Relaxed structures from a DFT study of As on Si's site in SiC (F-43m)

They can include metastable forms, forms that only their symmetry keeps from distorting, and reference structures, such as a clean host or a free molecule. Many lattices were held, and may come from another functional.

A supercell with the defect (1 As, 32 C and 31 Si atoms, charge +1), relaxed in r2SCAN:
64
Lattice="0 8.7081 0 -8.7081 0 0 0 0 8.7081" pbc="T T T"
Si -2.195 2.197 0.012
Si -6.511 6.513 0.012
C -7.596 1.112 1.114
C -3.267 1.088 1.09
C -5.442 3.266 1.092
C -1.09 3.266 1.09
C -7.62 5.441 1.09
C -3.268 5.44 1.092
C -5.442 7.618 1.09
C -1.114 7.594 1.114
Si -2.195 0.013 2.195
Si -4.353 2.181 2.179
Si -0.012 2.197 2.195
Si -6.527 4.355 2.179
Si -2.179 4.355 2.179
Si -8.695 6.513 2.195
Si -4.353 6.529 2.179
Si -6.511 8.697 2.195
C -5.442 1.09 3.268
C -1.09 1.088 3.267
C -7.618 3.266 3.268
C -3.267 3.265 3.267
C -5.443 5.441 3.267
C -1.092 5.44 3.268
C -7.62 7.618 3.267
C -3.268 7.616 3.268
Si -8.707 0.001 4.353
Si -4.353 0.001 4.353
Si -6.527 2.181 4.353
Si -2.179 2.181 4.353
Si -8.707 4.355 4.353
Si -4.353 4.355 4.353
Si -6.527 6.529 4.353
Si -2.179 6.529 4.353
C -7.62 1.088 5.442
C -3.268 1.09 5.442
C -5.443 3.265 5.443
C -1.092 3.266 5.442
C -7.618 5.44 5.442
C -3.267 5.441 5.443
C -5.442 7.616 5.442
C -1.09 7.618 5.442
Si -6.511 0.013 6.511
Si -8.695 2.197 6.511
Si -4.353 2.181 6.527
Si -6.527 4.355 6.527
Si -2.179 4.355 6.527
Si -4.353 6.529 6.527
Si -0.012 6.513 6.511
Si -2.195 8.697 6.511
C -5.442 1.088 7.62
C -1.114 1.112 7.596
C -7.62 3.266 7.62
C -3.268 3.266 7.618
C -5.442 5.44 7.618
C -1.09 5.441 7.62
C -7.596 7.594 7.596
C -3.267 7.618 7.62
As -8.707 0.001 8.707
Si -4.353 0.001 8.707
Si -6.511 2.197 8.695
Si -8.707 4.355 8.707
Si -4.353 4.355 8.707
Si -2.195 6.513 8.695

A supercell with the defect (1 As, 108 C and 107 Si atoms, charge +1), relaxed in r2SCAN:
216
Lattice="0 13.0622 0 -13.0622 0 0 0 0 13.0622" pbc="T T T"
Si -8.702 0 0
Si -4.36 0 0
As 0 0 0
Si -6.531 2.179 0
Si -2.198 2.199 0.013
Si -4.358 4.358 0.001
Si 0 4.36 0
Si -10.884 6.531 0
Si -6.531 6.531 0
Si -2.178 6.531 0
Si -8.704 8.704 0.001
Si -4.358 8.704 -0.001
Si 0 8.702 0
Si -10.864 10.864 0.013
Si -6.531 10.884 0
C -11.949 1.114 1.113
C -7.619 1.089 1.089
C -3.267 1.089 1.089
C -9.794 3.268 1.091
C -5.443 3.266 1.088
C -1.089 3.267 1.089
C -11.974 5.443 1.089
C -7.619 5.443 1.089
C -3.266 5.443 1.089
C -9.796 7.619 1.088
C -5.443 7.619 1.089
C -1.089 7.619 1.089
C -11.973 9.795 1.089
C -7.619 9.796 1.089
C -3.268 9.794 1.091
C -1.114 11.948 1.114
C -9.795 11.973 1.089
C -5.443 11.973 1.089
Si -6.531 0 2.178
Si -2.199 0.013 2.199
Si -8.703 2.179 2.178
Si -4.36 2.182 2.181
Si -0.013 2.199 2.198
Si -10.884 4.359 2.178
Si -6.531 4.356 2.178
Si -2.181 4.36 2.181
Si -8.707 6.531 2.178
Si -4.356 6.531 2.178
Si 0 6.531 2.178
Si -10.881 8.703 2.181
Si -6.531 8.707 2.178
Si -2.179 8.703 2.179
Si -13.049 10.864 2.199
Si -8.702 10.881 2.181
Si -4.359 10.884 2.179
Si -10.864 13.049 2.198
C -9.794 1.091 3.268
C -5.443 1.088 3.266
C -1.089 1.089 3.267
C -11.971 3.268 3.268
C -7.619 3.266 3.266
C -3.266 3.266 3.266
C -9.796 5.443 3.266
C -5.443 5.443 3.266
C -1.089 5.443 3.266
C -11.974 7.619 3.266
C -7.62 7.619 3.266
C -3.266 7.619 3.266
C -9.796 9.796 3.266
C -5.443 9.796 3.266
C -1.091 9.794 3.268
C -11.973 11.973 3.267
C -7.619 11.974 3.266
C -3.268 11.971 3.268
Si -8.704 -0.001 4.358
Si -4.358 0.001 4.358
Si 0 0 4.36
Si -10.884 2.179 4.359
Si -6.531 2.178 4.355
Si -2.181 2.182 4.36
Si -8.707 4.355 4.355
Si -4.356 4.356 4.356
Si -0.001 4.358 4.358
Si -10.884 6.531 4.355
Si -6.531 6.531 4.355
Si -2.178 6.531 4.356
Si -8.706 8.706 4.356
Si -4.355 8.707 4.355
Si 0.001 8.704 4.358
Si -10.881 10.881 4.36
Si -6.531 10.884 4.356
Si -2.179 10.884 4.359
C -11.974 1.089 5.443
C -7.619 1.089 5.443
C -3.266 1.088 5.443
C -9.796 3.266 5.443
C -5.443 3.266 5.443
C -1.088 3.266 5.443
C -11.973 5.443 5.443
C -7.62 5.443 5.443
C -3.266 5.443 5.443
C -9.796 7.619 5.443
C -5.443 7.619 5.443
C -1.089 7.619 5.443
C -11.974 9.796 5.443
C -7.62 9.796 5.443
C -3.266 9.796 5.443
C -9.796 11.974 5.443
C -5.443 11.973 5.443
C -1.089 11.973 5.443
Si -10.884 0 6.531
Si -6.531 0 6.531
Si -2.178 0 6.531
Si -8.706 2.179 6.531
Si -4.355 2.178 6.531
Si 0 2.179 6.531
Si -10.884 4.356 6.531
Si -6.531 4.355 6.531
Si -2.178 4.356 6.531
Si -8.707 6.531 6.531
Si -4.355 6.531 6.531
Si 0 6.531 6.531
Si -10.884 8.707 6.531
Si -6.531 8.707 6.531
Si -2.178 8.707 6.531
Si -8.707 10.884 6.531
Si -4.356 10.884 6.531
Si 0 10.884 6.531
C -9.796 1.088 7.619
C -5.443 1.089 7.619
C -1.089 1.089 7.619
C -11.974 3.266 7.619
C -7.619 3.266 7.619
C -3.266 3.266 7.619
C -9.796 5.443 7.619
C -5.443 5.443 7.62
C -1.089 5.443 7.619
C -11.973 7.619 7.619
C -7.62 7.619 7.62
C -3.266 7.619 7.62
C -9.796 9.796 7.619
C -5.443 9.796 7.62
C -1.089 9.796 7.619
C -11.974 11.973 7.619
C -7.619 11.973 7.619
C -3.266 11.974 7.619
Si -8.704 0.001 8.704
Si -4.358 -0.001 8.704
Si 0 0 8.702
Si -10.88 2.182 8.702
Si -6.531 2.179 8.706
Si -2.178 2.179 8.703
Si -13.061 4.358 8.704
Si -8.706 4.356 8.706
Si -4.355 4.355 8.707
Si -10.884 6.531 8.706
Si -6.531 6.531 8.707
Si -2.178 6.531 8.707
Si -8.707 8.707 8.707
Si -4.356 8.706 8.706
Si -0.001 8.704 8.704
Si -10.884 10.884 8.703
Si -6.531 10.884 8.707
Si -2.181 10.881 8.702
C -11.973 1.089 9.795
C -7.619 1.088 9.796
C -3.268 1.091 9.794
C -9.796 3.266 9.796
C -5.443 3.266 9.796
C -1.091 3.268 9.794
C -11.974 5.443 9.796
C -7.619 5.443 9.796
C -3.266 5.443 9.796
C -9.796 7.619 9.796
C -5.443 7.619 9.796
C -1.088 7.619 9.796
C -11.971 9.794 9.794
C -7.619 9.796 9.796
C -3.266 9.796 9.796
C -9.794 11.971 9.794
C -5.443 11.974 9.796
C -1.089 11.973 9.795
Si -10.864 0.013 10.864
Si -6.531 0 10.884
Si -13.049 2.199 10.864
Si -8.702 2.182 10.88
Si -4.359 2.179 10.884
Si -10.88 4.36 10.88
Si -6.531 4.356 10.884
Si -2.178 4.359 10.884
Si -8.706 6.531 10.884
Si -4.355 6.531 10.884
Si 0 6.531 10.884
Si -10.884 8.703 10.884
Si -6.531 8.707 10.884
Si -2.181 8.703 10.881
Si -8.703 10.884 10.884
Si -4.36 10.881 10.881
Si -0.013 10.864 10.864
Si -2.198 13.049 10.864
C -1.113 1.114 11.949
C -11.949 11.949 11.949
C -9.795 1.089 11.973
C -5.443 1.089 11.974
C -11.973 3.267 11.973
C -7.619 3.266 11.974
C -3.268 3.268 11.971
C -9.796 5.443 11.974
C -5.443 5.443 11.973
C -1.089 5.443 11.974
C -11.974 7.619 11.974
C -7.619 7.619 11.973
C -3.266 7.619 11.974
C -9.794 9.794 11.971
C -5.443 9.796 11.974
C -1.089 9.795 11.973
C -7.619 11.973 11.974
C -3.267 11.973 11.973
Si -10.864 2.199 13.049
Si -2.199 10.864 13.049
Si -8.704 4.358 13.061

A supercell with the defect (1 As, 32 C and 31 Si atoms, charge +1), relaxed in HSE06 with r2SCAN's correction to the forces for the k-mesh:
64
Lattice="0 8.6873 0 -8.6873 0 0 0 0 8.6873" pbc="T T T"
Si -2.189 2.191 0.011
Si -4.343 4.345 -0.001
Si -6.496 6.498 0.011
C -7.581 1.107 1.109
C -3.26 1.085 1.087
C -5.429 3.258 1.089
C -1.087 3.258 1.087
C -7.602 5.428 1.087
C -3.26 5.427 1.089
C -5.43 7.6 1.087
C -1.108 7.579 1.108
Si -2.189 0.013 2.189
Si -4.342 2.176 2.174
Si -0.011 2.191 2.189
Si -6.511 4.345 2.174
Si -2.174 4.344 2.174
Si -8.674 6.498 2.189
Si -4.343 6.513 2.174
Si -6.496 8.676 2.189
C -5.429 1.087 3.26
C -1.087 1.085 3.26
C -7.6 3.258 3.26
C -3.259 3.257 3.259
C -5.43 5.428 3.259
C -1.089 5.427 3.26
C -7.602 7.6 3.26
C -3.26 7.598 3.26
Si -8.686 0.001 4.343
Si -4.343 0.001 4.343
Si -6.512 2.176 4.343
Si -2.174 2.176 4.342
Si -4.343 4.345 4.343
Si 0.001 4.345 4.343
Si -6.511 6.513 4.342
Si -2.174 6.513 4.343
C -7.602 1.085 5.43
C -3.26 1.087 5.429
C -5.43 3.257 5.43
C -1.089 3.258 5.429
C -7.6 5.427 5.429
C -3.259 5.428 5.43
C -5.429 7.598 5.429
C -1.087 7.6 5.43
Si -6.496 0.013 6.496
Si -8.675 2.191 6.496
Si -4.343 2.176 6.512
Si -6.512 4.344 6.512
Si -2.174 4.345 6.511
Si -4.342 6.513 6.511
Si -0.011 6.498 6.496
Si -2.189 8.676 6.496
C -5.43 1.085 7.602
C -1.109 1.107 7.581
C -7.602 3.258 7.602
C -3.26 3.258 7.6
C -5.429 5.427 7.6
C -1.087 5.428 7.602
C -7.581 7.578 7.581
C -3.26 7.6 7.602
As -8.686 0.001 8.686
Si -4.343 0.001 8.686
Si -6.496 2.191 8.675
Si -8.686 4.345 8.686
Si -2.189 6.498 8.674

A supercell with the defect (1 As, 32 C and 31 Si atoms, charge +1), relaxed in PBEsol with r2SCAN's correction to the forces for the k-mesh:
64
Lattice="0 8.7165 0 -8.7165 0 0 0 0 8.7165" pbc="T T T"
Si -2.197 2.199 0.011
Si -6.517 6.519 0.011
C -7.603 1.114 1.115
C -3.271 1.089 1.091
C -5.447 3.27 1.093
C -1.091 3.269 1.091
C -7.628 5.446 1.091
C -3.271 5.445 1.093
C -5.448 7.626 1.091
C -1.116 7.601 1.116
Si -2.197 0.013 2.197
Si -4.357 2.183 2.181
Si -0.011 2.199 2.197
Si -6.533 4.36 2.181
Si -2.181 4.359 2.181
Si -8.703 6.519 2.197
Si -4.358 6.535 2.181
Si -6.517 8.705 2.197
C -5.447 1.091 3.271
C -1.091 1.089 3.271
C -7.625 3.27 3.271
C -3.27 3.268 3.27
C -5.448 5.446 3.27
C -1.093 5.445 3.271
C -7.628 7.626 3.271
C -3.271 7.623 3.271
Si -8.716 0.001 4.357
Si -4.357 0.001 4.357
Si -6.533 2.183 4.358
Si -2.181 2.183 4.357
Si -8.716 4.359 4.357
Si -4.357 4.359 4.357
Si -6.533 6.535 4.357
Si -2.181 6.535 4.358
C -7.628 1.089 5.448
C -3.271 1.091 5.447
C -5.448 3.268 5.448
C -1.093 3.27 5.447
C -7.625 5.445 5.447
C -3.27 5.446 5.448
C -5.447 7.623 5.447
C -1.091 7.626 5.448
Si -6.517 0.013 6.517
Si -8.703 2.199 6.517
Si -4.358 2.183 6.533
Si -6.533 4.359 6.533
Si -2.181 4.36 6.533
Si -4.357 6.535 6.533
Si -0.011 6.519 6.517
Si -2.197 8.705 6.517
C -5.448 1.089 7.628
C -1.115 1.114 7.603
C -7.628 3.269 7.628
C -3.271 3.27 7.625
C -5.447 5.445 7.625
C -1.091 5.446 7.628
C -7.603 7.601 7.603
C -3.271 7.626 7.628
As -8.716 0.001 8.716
Si -4.357 0.001 8.716
Si -6.517 2.199 8.703
Si -8.716 4.359 8.716
Si -4.357 4.359 8.716
Si -2.197 6.519 8.703
